Relaxed structures: NbMoSe4

One point defect at a time was put into NbMoSe4: Se vacancy (next to 3 Mo); Nb interstitial. The perfect cell has 24 atoms. Its lattice was held, and the atoms relaxed.

A neutral Se vacancy (next to 3 Mo) in NbMoSe4 (P-6m2), 24-atom cell, relaxed in r2SCAN+D3(BJ) (VASP):
{"group": "P3m1", "cell": {"a": 6.759, "c": 12.878}, "sites": [["Mo", "1b", "1/3", "2/3", 0.9992], ["Mo", "3d", 0.3296, 0.1648, 0.0008], ["Nb", "1a", 0, 0, 0.4992], ["Nb", "3d", 0.0106, 0.5053, 0.4995], ["Se", "1a", 0, 0, 0.8765], ["Se", "1b", "1/3", "2/3", 0.3641], ["Se", "1b", "1/3", "2/3", 0.6343], ["Se", "3d", 0.0023, 0.5011, 0.1262], ["Se", "3d", 0.3347, 0.1673, 0.6287], ["Se", "3d", 0.335, 0.1675, 0.3696], ["Se", "3d", 0.5034, 0.0067, 0.8739]]}

A neutral Se vacancy (next to 3 Mo) in NbMoSe4 (P-6m2), 24-atom cell, relaxed in PBE+D3(BJ) (VASP):
{"group": "P3m1", "cell": {"a": 6.699, "c": 12.597}, "sites": [["Mo", "1b", "1/3", "2/3", 0.9991], ["Mo", "3d", 0.3276, 0.1638, 0.0007], ["Nb", "1a", 0, 0, 0.4993], ["Nb", "3d", 0.0011, 0.5005, 0.5], ["Se", "1a", 0, 0, 0.8709], ["Se", "1b", "1/3", "2/3", 0.3632], ["Se", "1b", "1/3", "2/3", 0.636], ["Se", "3d", 0.0023, 0.5011, 0.1305], ["Se", "3d", 0.3331, 0.1666, 0.635], ["Se", "3d", 0.3339, 0.167, 0.3639], ["Se", "3d", 0.5035, 0.007, 0.87]]}

A neutral Nb interstitial in NbMoSe4 (P-6m2), 24-atom cell, relaxed in r2SCAN+D3(BJ) (VASP):
{"group": "P3m1", "cell": {"a": 6.759, "c": 12.878}, "sites": [["Mo", "1b", "1/3", "2/3", 0.9996], ["Mo", "3d", 0.3313, 0.1656, 0.0042], ["Nb", "1a", 0, 0, 0.4897], ["Nb", "1c", "2/3", "1/3", 0.7122], ["Nb", "3d", 0.0015, 0.5008, 0.5046], ["Se", "1a", 0, 0, 0.1321], ["Se", "1a", 0, 0, 0.8778], ["Se", "1b", "1/3", "2/3", 0.3732], ["Se", "1b", "1/3", "2/3", 0.6361], ["Se", "3d", 0.0045, 0.5023, 0.1289], ["Se", "3d", 0.3017, 0.1509, 0.6313], ["Se", "3d", 0.3406, 0.1703, 0.367], ["Se", "3d", 0.5059, 0.0118, 0.8746]]}

A neutral Nb interstitial in NbMoSe4 (P-6m2), 24-atom cell, relaxed in PBE+D3(BJ) (VASP):
{"group": "P3m1", "cell": {"a": 6.699, "c": 12.597}, "sites": [["Mo", "1b", "1/3", "2/3", 0.002], ["Mo", "3d", 0.3309, 0.1655, 0.006], ["Nb", "1a", 0, 0, 0.4861], ["Nb", "1c", "2/3", "1/3", 0.7124], ["Nb", "3d", 0.0014, 0.5007, 0.5033], ["Se", "1a", 0, 0, 0.1384], ["Se", "1a", 0, 0, 0.8746], ["Se", "1b", "1/3", "2/3", 0.3676], ["Se", "1b", "1/3", "2/3", 0.6395], ["Se", "3d", 0.0042, 0.5021, 0.1355], ["Se", "3d", 0.297, 0.1485, 0.6324], ["Se", "3d", 0.3424, 0.1712, 0.3607], ["Se", "3d", 0.5047, 0.0095, 0.8728]]}
